Tetragonal Ag4OSe from first principles

This crystal was derived from Ag4SSe (P1) by replacing S by O.

How was it computed?
HSE06: hybrid DFT (our DFT code), gave the structure
r2SCAN: meta-GGA DFT (our DFT code), relaxed for itself
MACE-MPA-0: machine-learned potential, relaxed for itself
r2SCAN+D3(BJ): meta-GGA DFT (our DFT code), relaxed for itself

Computing times, on virtual CPUs of a shared AMD EPYC server
Method | k-points | One run
HSE06 (our DFT code) | 6×4×4 | 1.8 min on 2 CPUs
HSE06 (VASP) | 4×3×3 | not given
r2SCAN (our DFT code) | 6×4×4 | 36 s on 1 CPU
r2SCAN+D3(BJ) (our DFT code) | 6×4×4 | 24 s on 1 CPU
SCAN+rVV10 (VASP) | 6×4×4 | not given
HSEsol (VASP) | 3×2×2 | not given
MACE-MPA-0 | n/a | under 1 s on 1 CPU
One run is the wall time to compute the 6-atom cell from scratch, at fixed geometry with those k-points, plus any analysis of its bands, orbitals and charges, which differs between methods. Semilocal runs correct the energies, forces and stresses of HSE06 (VASP) for a coarse k-mesh, and a single run's time leaves them out.

A machine-learned potential finds that this structure, once disturbed, distorts and gains at least 13 meV per atom.

Where are the atoms?
data_Ag4OSe
_symmetry_space_group_name_H-M 'P4mm'
_symmetry_Int_Tables_number 99
_cell_length_a 5.883
_cell_length_b 5.883
_cell_length_c 4.081
_cell_angle_alpha 90
_cell_angle_beta 90
_cell_angle_gamma 90
loop_
_atom_site_label
_atom_site_fract_x
_atom_site_fract_y
_atom_site_fract_z
O1 0 0 0.2031
Se1 0.5 0.5 0.6997
Ag1 0.2431 0.2431 0.0206

What does the calculation predict?
Property | HSE06 | r2SCAN | MACE-MPA-0 | r2SCAN+D3(BJ)
Band gap (eV) | 1.82 | 0.81 | n/a | 0.49
Formation energy (eV/atom) | −0.038 | −0.048 | −0.076 | −0.007
Volume per atom (Å³) | 23.54 | 21.25 | 23.10 | 20.28
Bulk modulus (GPa) | n/a | n/a | 26 | n/a
Harmonic-mean electron mass (m_e) | n/a | 0.202 | n/a | 0.189
Harmonic-mean hole mass (m_e) | n/a | 0.51 | n/a | 0.45

In HSE06 the gap is indirect; the conduction edge is mainly Ag p. LDA in our DFT code disagrees on the band gap, giving 0.00 eV.

What is known of its stability?
At 0 K, PBEsol in the program VASP finds almost no stiffness against one strain.